Relaxed structures: NiAs2

In NiAs2, every Ni atom was replaced by Co or Pt. Each began in the structure of NiAs2, and the atoms and the lattice relaxed within its symmetry.

NiAs2 (Pnnm), relaxed in RPBE (VASP):
{"group": "Pnnm", "cell": {"a": 4.843, "b": 5.879, "c": 3.606}, "sites": [["As", "4g", 0.2046, 0.6307, 0], ["Ni", "2a", 0, 0, 0]]}

CoAs2 (Pnnm), unstable to distortion according to a learned potential, relaxed in PBEsol (GPAW):
{"group": "Pnnm", "cell": {"a": 5.064, "b": 5.83, "c": 3.067}, "sites": [["As", "4g", 0.188, 0.6368, 0], ["Co", "2a", 0, 0, 0]]}

CoAs2 (Pnnm), unstable to distortion according to a learned potential, relaxed in RPBE (VASP):
{"group": "Pnnm", "cell": {"a": 5.148, "b": 5.941, "c": 3.141}, "sites": [["As", "4g", 0.1878, 0.6359, 0], ["Co", "2a", 0, 0, 0]]}

PtAs2 (Pnnm), relaxed in RPBE (VASP):
{"group": "Pnnm", "cell": {"a": 4.885, "b": 6.107, "c": 3.932}, "sites": [["As", "4g", 0.2048, 0.6209, 0], ["Pt", "2a", 0, 0, 0]]}

PtAs2 (Pnnm), relaxed in PBE (CP2K):
{"group": "Pnnm", "cell": {"a": 4.871, "b": 6.089, "c": 3.911}, "sites": [["As", "4g", 0.2046, 0.6214, 0], ["Pt", "2a", 0, 0, 0]]}

PtAs2 (Pnnm), held on the lattice of NiAs2, relaxed in PBEsol (GPAW):
{"group": "Pnnm", "cell": {"a": 4.724, "b": 5.752, "c": 3.535}, "sites": [["As", "4g", 0.1958, 0.6229, 0], ["Pt", "2a", 0, 0, 0]]}

PtAs2 (Pnnm), held on the lattice of NiAs2, relaxed in RPBE (VASP):
{"group": "Pnnm", "cell": {"a": 4.844, "b": 5.879, "c": 3.606}, "sites": [["As", "4g", 0.1959, 0.6225, 0], ["Pt", "2a", 0, 0, 0]]}

PtAs2 (Pnnm), held on the lattice of NiAs2, relaxed in PBE (CP2K):
{"group": "Pnnm", "cell": {"a": 4.805, "b": 5.855, "c": 3.596}, "sites": [["As", "4g", 0.1962, 0.6228, 0], ["Pt", "2a", 0, 0, 0]]}
